Relaxed structures: BeZnS2

A uniaxial stress strained BeZnS2 along [1-100]. Positive strain is tensile. The atoms and the rest of the lattice relaxed, so that the only stress is the imposed one.

BeZnS2 (P3m1), relaxed in r2SCAN (VASP):
{"group": "P3m1", "cell": {"a": 3.619, "c": 5.992}, "sites": [["Be", "1b", "1/3", "2/3", 0.496], ["S", "1a", 0, 0, 0.386], ["S", "1b", "1/3", "2/3", 0.8464], ["Zn", "1a", 0, 0, 0.9997]]}

BeZnS2 (P3m1), -1% uniaxial strain along [1-100], relaxed in r2SCAN (VASP):
{"group": "Cm", "cell": {"a": 6.207, "b": 3.632, "c": 6.001, "beta": 90.07}, "sites": [["Be", "2a", 0.3327, 0, 0.4961], ["S", "2a", 0.3353, 0, 0.8459], ["S", "2a", 0.4986, 0.5, 0.3857], ["Zn", "2a", 0.0001, 0, 0.0003]]}

BeZnS2 (P3m1), -1% uniaxial strain along [1-100], relaxed in PBEsol (Quantum ESPRESSO):
{"group": "Cm", "cell": {"a": 6.161, "b": 3.606, "c": 5.963, "beta": 90.05}, "sites": [["Be", "2a", 0.333, 0, 0.4952], ["S", "2a", 0.3352, 0, 0.8452], ["S", "2a", 0.4987, 0.5, 0.3866], ["Zn", "2a", 0.4998, 0.5, 0.001]]}

BeZnS2 (P3m1), -1% uniaxial strain along [1-100], relaxed in WC (GPAW):
{"group": "Cm", "cell": {"a": 6.171, "b": 3.612, "c": 5.969, "beta": 90.05}, "sites": [["Be", "2a", 0.333, 0, 0.4952], ["S", "2a", 0.3352, 0, 0.846], ["S", "2a", 0.4987, 0.5, 0.3861], ["Zn", "2a", 0.4998, 0.5, 0.0008]]}

BeZnS2 (P3m1), -2% uniaxial strain along [1-100], relaxed in r2SCAN (VASP):
{"group": "Cm", "cell": {"a": 6.144, "b": 3.646, "c": 6.009, "beta": 90.1}, "sites": [["Be", "2a", 0.3324, 0, 0.4963], ["S", "2a", 0.3372, 0, 0.8455], ["S", "2a", 0.4974, 0.5, 0.3855], ["Zn", "2a", 0.4997, 0.5, 0.0008]]}

BeZnS2 (P3m1), -2% uniaxial strain along [1-100], relaxed in PBEsol (Quantum ESPRESSO):
{"group": "Cm", "cell": {"a": 6.099, "b": 3.62, "c": 5.971, "beta": 90.09}, "sites": [["Be", "2a", 0.3326, 0, 0.4954], ["S", "2a", 0.3372, 0, 0.8447], ["S", "2a", 0.4972, 0.5, 0.3864], ["Zn", "2a", 0.4996, 0.5, 0.0016]]}

BeZnS2 (P3m1), -2% uniaxial strain along [1-100], relaxed in WC (GPAW):
{"group": "Cm", "cell": {"a": 6.109, "b": 3.626, "c": 5.978, "beta": 90.09}, "sites": [["Be", "2a", 0.3326, 0, 0.4954], ["S", "2a", 0.3373, 0, 0.8455], ["S", "2a", 0.4972, 0.5, 0.3858], ["Zn", "2a", 0.4996, 0.5, 0.0014]]}

BeZnS2 (P3m1), -3% uniaxial strain along [1-100], relaxed in r2SCAN (VASP):
{"group": "Cm", "cell": {"a": 6.081, "b": 3.661, "c": 6.017, "beta": 90.11}, "sites": [["Be", "2a", 0.3324, 0, 0.4964], ["S", "2a", 0.339, 0, 0.845], ["S", "2a", 0.4964, 0.5, 0.3853], ["Zn", "2a", 0.4988, 0.5, 0.0013]]}

BeZnS2 (P3m1), -3% uniaxial strain along [1-100], relaxed in PBEsol (Quantum ESPRESSO):
{"group": "Cm", "cell": {"a": 6.037, "b": 3.635, "c": 5.979, "beta": 90.13}, "sites": [["Be", "2a", 0.3323, 0, 0.4956], ["S", "2a", 0.3394, 0, 0.8442], ["S", "2a", 0.4957, 0.5, 0.3861], ["Zn", "2a", 0.4993, 0.5, 0.0021]]}

BeZnS2 (P3m1), -3% uniaxial strain along [1-100], relaxed in WC (GPAW):
{"group": "Cm", "cell": {"a": 6.047, "b": 3.641, "c": 5.985, "beta": 90.13}, "sites": [["Be", "2a", 0.3323, 0, 0.4955], ["S", "2a", 0.3394, 0, 0.845], ["S", "2a", 0.4956, 0.5, 0.3856], ["Zn", "2a", 0.4993, 0.5, 0.0019]]}

BeZnS2 (P3m1), -3% uniaxial strain along [1-100], other dimensions held, relaxed in r2SCAN (VASP):
{"group": "Cm", "cell": {"a": 6.081, "b": 3.62, "c": 5.992, "beta": 90.0}, "sites": [["Be", "2a", 0.333, 0, 0.4962], ["S", "2a", 0.3374, 0, 0.8445], ["S", "2a", 0.4976, 0.5, 0.3854], ["Zn", "2a", 0.4987, 0.5, 0.0019]]}

BeZnS2 (P3m1), -3% uniaxial strain along [1-100], other dimensions held, relaxed in PBEsol (Quantum ESPRESSO):
{"group": "Cm", "cell": {"a": 6.037, "b": 3.593, "c": 5.954, "beta": 90.0}, "sites": [["Be", "2a", 0.3327, 0, 0.4953], ["S", "2a", 0.3378, 0, 0.8437], ["S", "2a", 0.4969, 0.5, 0.3863], ["Zn", "2a", 0.4993, 0.5, 0.0028]]}

BeZnS2 (P3m1), -3% uniaxial strain along [1-100], other dimensions held, relaxed in WC (GPAW):
{"group": "Cm", "cell": {"a": 6.047, "b": 3.599, "c": 5.96, "beta": 90.0}, "sites": [["Be", "2a", 0.3327, 0, 0.4953], ["S", "2a", 0.3378, 0, 0.8445], ["S", "2a", 0.4969, 0.5, 0.3858], ["Zn", "2a", 0.4993, 0.5, 0.0026]]}
